Computed properties of Ti4CuPt3Al8 (I4/mmm)

Ti4CuPt3Al8 was modelled from TiNiAl2 (P4/mmm) by replacing Ni by Pt, then replacing Pt by Cu, then replacing 75% of the Cu by Pt in an ordered pattern.

Method
VASP relaxed the cell in r2SCAN, with PBE PAW potentials (Al, Ti_sv, Cu, Pt), a 500 eV cutoff, Gaussian smearing of 0.1 eV. A copy was also relaxed with PBEsol (VASP) and the machine-learned potential MACE-MPA-0.

Computing times, on virtual CPUs of a shared Intel Xeon server
Method | k-points | One run
r2SCAN (VASP) | 6×6×6 | not given
r2SCAN (GPAW) | 6×6×6 | 7.6 min on 8 CPUs
PBEsol (VASP) | 6×6×6 | not given
MACE-MPA-0 | n/a | under 1 s on 1 CPU
One run is the wall time to compute the 16-atom cell from scratch, at fixed geometry with those k-points, plus any analysis of its bands, orbitals and charges, which differs between methods.

The density of states is a broadened average over interpolated bands, and can be 20% or more from the value at the Fermi level itself. A review of the runs doubts the density of states, as the average over energy may be far from the value at the Fermi level itself, and can even change the other way.

Properties
Formation energy (eV/atom): r2SCAN gives −0.678, PBEsol gives −0.631, MACE-MPA-0 gives −0.621
Volume per atom (Å³): r2SCAN gives 15.06, PBEsol gives 14.89, MACE-MPA-0 gives 15.12
Bulk modulus (GPa): MACE-MPA-0 gives 147
Density of states within 0.4 eV of E_F (states/eV per atom): r2SCAN gives 0.43, PBEsol gives 0.49

It has no band gap in r2SCAN. The force field EAM has no result, as it relaxes the crystal to another structure.

Stability
At 0 K, MACE-MPA-0 finds no imaginary vibration in a supercell of 64 atoms. Its r2SCAN energy of mixing from TiCuAl2 and TiPtAl2 in the P4/mmm structure is −13 meV/atom.

Structure
The crystal is tetragonal (I4/mmm). Its primitive cell in POSCAR format:
Ti4CuPt3Al8
1.0
0 5.8104 0
-5.8104 0 0
2.9052 2.9052 7.1352
Al Ti Pt Cu
8 4 3 1
Direct
0.1163 0.8837 0.2713
0.1163 0.3876 0.2713
0.6124 0.8837 0.2713
0.6124 0.3876 0.2713
0.8876 0.1124 0.7287
0.8876 0.6163 0.7287
0.3837 0.1124 0.7287
0.3837 0.6163 0.7287
0.9983 0.0017 0.0034
0 0.5 0
0.5 0 0
0.5017 0.4983 0.9966
0.75 0.25 0.5
0.75 0.75 0.5
0.25 0.25 0.5
0.25 0.75 0.5